Relaxed structures: CdZnSeTe

Films of CdZnSeTe with (11-20) faces were cut to different thicknesses. Each has the bulk's composition, and bare surfaces. Indices refer to the conventional cell of the ordered crystal (R3m). The in-plane lattice was held at the bulk's, and all atoms relaxed.

The (11-20) surface of CdZnSeTe (R3m), 4.4 Å film, relaxed in PBE (GPAW):
8
Lattice="7.553 0.0001 0 -2.5264 7.1318 0 0 0 15.1896" pbc="T T F"
Te 3.861 2.492 6.265
Se -0.979 6.166 6.313
Zn 3.531 0.075 7.242
Cd 6.16 3.747 7.252
Cd 7.424 0.181 7.937
Zn 2.268 3.64 7.947
Se 0.284 2.6 8.877
Te 2.598 6.058 8.925

The (11-20) surface of CdZnSeTe (R3m), 6.6 Å film, relaxed in PBE (GPAW):
12
Lattice="7.553 0.0001 0 -2.5264 7.1318 0 0 0 17.3792" pbc="T T F"
Te 3.678 2.622 6.334
Se -1.139 6.275 6.357
Cd 6.157 3.737 6.934
Zn 3.502 0.106 6.984
Se 0.24 2.609 8.69
Zn 2.64 3.366 8.69
Te 2.602 6.081 8.69
Cd -2.239 7.036 8.69
Zn 3.502 0.106 10.395
Cd 6.157 3.737 10.445
Te 3.678 2.622 11.045
Se -1.139 6.275 11.022

The (11-20) surface of CdZnSeTe (R3m), 8.8 Å film, relaxed in PBE (GPAW):
16
Lattice="7.553 0.0001 0 -2.5264 7.1318 0 0 0 19.5689" pbc="T T F"
Te 3.682 2.623 6.293
Se -1.126 6.261 6.311
Zn 3.462 0.136 7.06
Cd 6.106 3.77 7.067
Zn 2.549 3.437 8.539
Cd -2.338 7.099 8.509
Se 0.193 2.643 8.786
Te 2.539 6.124 8.771
Te 3.802 2.558 10.798
Se -1.07 6.209 10.783
Zn 1.285 7.003 11.03
Cd -1.075 3.533 11.06
Cd 7.369 0.204 12.502
Zn 2.198 3.702 12.509
Se 0.137 2.695 13.258
Te 2.419 6.189 13.275
